Tetragonal Cs4KAu5 from first principles

The starting structure is a calculated one from the Alexandria database (agm003646181).

How was it computed?
r2SCAN: meta-GGA DFT (VASP), gave the structure
HSE06: hybrid DFT (VASP), at the r2SCAN geometry
PBEsol: plane-wave DFT (GPAW), relaxed for itself
PET-MAD-S 1.6+D3(BJ): machine-learned potential, relaxed for itself

Computing times, on virtual CPUs of a shared AMD EPYC server
Method | k-points | One run
r2SCAN (VASP) | 6×6×1 | not given
r2SCAN (GPAW) | 6×6×1 | 12 min on 8 CPUs
PBEsol (GPAW) | 6×6×1 | 2 min on 2 CPUs
TASK (VASP) | 6×6×1 | not given
HSE06 (VASP) | 4×4×1 | not given
PET-MAD-S 1.6+D3(BJ) | n/a | under 1 s on 1 CPU
One run is the wall time to compute the 10-atom cell from scratch, at fixed geometry with those k-points, plus any analysis of its bands, orbitals and charges, which differs between methods. Semilocal runs correct the energies, forces and stresses of HSE06 (VASP) for a coarse k-mesh, and a single run's time leaves them out.

The HSE06 k-mesh is coarse, which can put its gap about 0.05 eV off.

Where are the atoms?
Tetragonal, P4/mmm (No. 123), with a = 4.235 Å, c = 20.755 Å
K 1a (0, 0, 0)
Cs 2g (0, 0, 0.1878), 2g (0, 0, 0.3961)
Au 1d (1/2, 1/2, 1/2), 2h (1/2, 1/2, 0.0742), 2h (1/2, 1/2, 0.2922)

What is known of its stability?
At 0 K, PBEsol finds no imaginary vibration at the zone centre.

What does the calculation predict?
Property | Method and value
Band gap (eV) | r2SCAN gives 0.72, HSE06 gives 0.56, PBEsol gives 0.19
Formation energy (eV/atom) | r2SCAN gives −0.359, PBEsol gives −0.187, PET-MAD-S 1.6+D3(BJ) gives −0.301
Volume per atom (Å³) | r2SCAN gives 37.23, PBEsol gives 34.83, PET-MAD-S 1.6+D3(BJ) gives 34.99
Bulk modulus (GPa) | PBEsol gives 16, PET-MAD-S 1.6+D3(BJ) gives 14
Harmonic-mean electron mass (m_e) | r2SCAN gives 0.287, HSE06 gives 0.270
Harmonic-mean hole mass (m_e) | r2SCAN gives 0.21, HSE06 gives 0.16

In r2SCAN the gap is indirect; the valence edge is mainly Au s; the conduction edge is mainly Au p. TASK in the program VASP disagrees on the band gap, giving 2.12 eV.